Crystal record: Be10HfZr (P6/mmm)

This crystal was derived from Be5Zr (P6/mmm) by replacing 50% of the Zr by Hf in an ordered pattern.

Method
PBE: plane-wave DFT (our DFT code), gave the structure
PET-OMAD-S: machine-learned potential, relaxed for itself
LDA: plane-wave DFT (Quantum ESPRESSO), relaxed for itself

Computing times, on virtual CPUs of a shared Intel Xeon (Granite Rapids) server
Method | k-points | One run
PBE (our DFT code) | 8×8×4 | 28 s on 1 CPU
LDA (Quantum ESPRESSO) | 8×8×4 | not given
r2SCAN (our DFT code) | 8×8×4 | 15 s on 1 CPU
PET-OMAD-S | n/a | under 1 s on 1 CPU
One run is the wall time to compute the 12-atom cell from scratch, at fixed geometry with those k-points, plus any analysis of its bands, orbitals and charges, which differs between methods.

The density of states is a broadened average over interpolated bands, and can be 20% or more from the value at the Fermi level itself.

Properties
Property | Method and value
Formation energy (eV/atom) | PBE gives −0.237, PET-OMAD-S gives −0.239
Volume per atom (Å³) | PBE gives 10.27, PET-OMAD-S gives 10.15, LDA gives 9.79
Bulk modulus (GPa) | PBE gives 129, PET-OMAD-S gives 113
Density of states within 0.4 eV of E_F (states/eV per atom) | PBE gives 0.24, LDA gives 0.23
Shear modulus (GPa) | PBE gives 118, PET-OMAD-S gives 101
Debye temperature from elasticity (K) | PBE gives 742, PET-OMAD-S gives 686

It has no band gap in PBE.

Stability
At 0 K, PBE finds no imaginary vibration at the zone centre.

Structure
data_Be10HfZr
_symmetry_space_group_name_H-M 'P6/mmm'
_symmetry_Int_Tables_number 191
_cell_length_a 4.544
_cell_length_b 4.544
_cell_length_c 6.894
_cell_angle_alpha 90
_cell_angle_beta 90
_cell_angle_gamma 120
loop_
_atom_site_label
_atom_site_fract_x
_atom_site_fract_y
_atom_site_fract_z
Be1 0.3333 0.6667 0
Be2 0.3333 0.6667 0.5
Be3 0 0.5 0.2487
Hf1 0 0 0
Zr1 0 0 0.5